Crystal record: KNaBeGeI6 (R3)

KNaBeGeI6 was modelled from K2BeGeCl6 (R3) by replacing 50% of the K by Na in an ordered pattern, then replacing Cl by I.

The geometry is from r2SCAN (VASP, 520 eV cutoff) under symmetry constraints. Values from the hybrid HSE06 (VASP) and PBEsol (GPAW) follow a separate relaxation.

Computing times, on virtual CPUs of a shared Intel Xeon server
Method | k-points | One run
r2SCAN (VASP) | 5×5×5 | not given
r2SCAN (GPAW) | 5×5×5 | 5.4 min on 8 CPUs
PBEsol (GPAW) | 5×5×5 | 7.3 min on 2 CPUs
rSCAN (GPAW) | 5×5×5 | 8 min on 6 CPUs
HSE06 (VASP) | 3×3×3 | not given
revM06 (VASP) | 3×3×3 | not given
One run is the wall time to compute the 10-atom cell from scratch, at fixed geometry with those k-points, plus any analysis of its bands, orbitals and charges, which differs between methods. Semilocal runs correct the energies, forces and stresses of HSE06 (VASP) for a coarse k-mesh, and a single run's time leaves them out.

Spin-orbit coupling is left out of the properties listed below, though the crystal holds I. The formation energy's elemental references include the I2 molecule. The HSE06 k-mesh is coarse, which can put its gap about 0.05 eV off.

{"space_group": "R3 (No. 146, hexagonal axes)", "abc_angstrom": [7.807, 7.807, 23.56], "angles": [90, 90, 120], "sites": [["Be", "3a", 0, 0, 0.2426], ["I", "9b", 0.6492, 0.0178, 0.0652], ["I", "9b", 0.3181, 0.0507, 0.2408], ["Na", "3a", 0, 0, 0.0013], ["K", "3a", 0, 0, 0.4987], ["Ge", "3a", 0, 0, 0.7883]]}

Property | Method and value
Band gap (eV) | r2SCAN gives 3.29, HSE06 gives 3.80, PBEsol gives 2.68
Formation energy (eV/atom) | r2SCAN gives −1.031, HSE06 gives −0.938, PBEsol gives −0.947
Volume per atom (Å³) | r2SCAN gives 41.45, HSE06 gives 42.95, PBEsol gives 38.98
Harmonic-mean electron mass (m_e) | r2SCAN gives 1.267, HSE06 gives 1.136

In r2SCAN the gap is indirect; the valence edge is mainly I p; the conduction edge is mainly Ge p and I p. revM06 typically makes a semiconductor's gap 1.3 eV too wide. The hybrid revM06 in the program VASP disagrees on the band gap, giving 5.29 eV.

At 0 K, the machine-learned potential PET-MAD-S 1.6+D3(BJ) finds no imaginary vibration in a supercell of 80 atoms.